Ge2PbC2 (Ima2)

Ge2PbC2 was derived from Ge2SnC2 (Ima2; itself made from Ge by substitution) by replacing Sn by Pb.

r2SCAN: meta-GGA DFT (VASP), gave the structure
PBEsol: plane-wave DFT (VASP), relaxed for itself
PET-MAD-S 1.6: machine-learned potential, relaxed for itself

Computing times, on virtual CPUs of a shared Intel Xeon server
Method | k-points | One run
r2SCAN (VASP) | 12×12×12 | 4.2 min on 16 CPUs
PBEsol (VASP) | 12×12×12 | 3.8 min on 16 CPUs
TM (VASP) | 12×12×12 | 13 min on 16 CPUs
PET-MAD-S 1.6 | n/a | under 1 s on 1 CPU
One run is the wall time to compute the 10-atom cell from scratch, at fixed geometry with those k-points, plus any analysis of its bands, orbitals and charges, which differs between methods.

A machine-learned potential finds that this structure, once disturbed, distorts and gains at least 269 meV per atom. The formation energy's elemental references include diamond-cubic C. The density of states is a broadened average over interpolated bands, and can be 20% or more from the value at the Fermi level itself.

The crystal is orthorhombic, Ima2 (No. 46), with a = 2.674 Å, b = 6.693 Å, c = 19.582 Å. Its sites are C 4b (3/4, 0.048, 0.3164), 4b (3/4, 0.052, 0.1634); Ge 4b (1/4, 0.727, 0.2449), 4b (1/4, 0.704, 0.0900); Pb 4b (1/4, 0.742, 0.4354).

Formation energy (eV/atom): r2SCAN gives 0.758, PBEsol gives 0.705, PET-MAD-S 1.6 gives 0.764
Volume per atom (Å³): r2SCAN gives 17.52, PBEsol gives 17.07, PET-MAD-S 1.6 gives 17.59
Density of states at E_F (states/eV per atom): r2SCAN gives 0.33, PBEsol gives 0.34

It has no band gap in r2SCAN, and the states at the Fermi level are mainly Ge p, C p and Pb p.

At 0 K, PET-MAD-S 1.6 finds it unstable against strain. In r2SCAN it is unstable against its elements.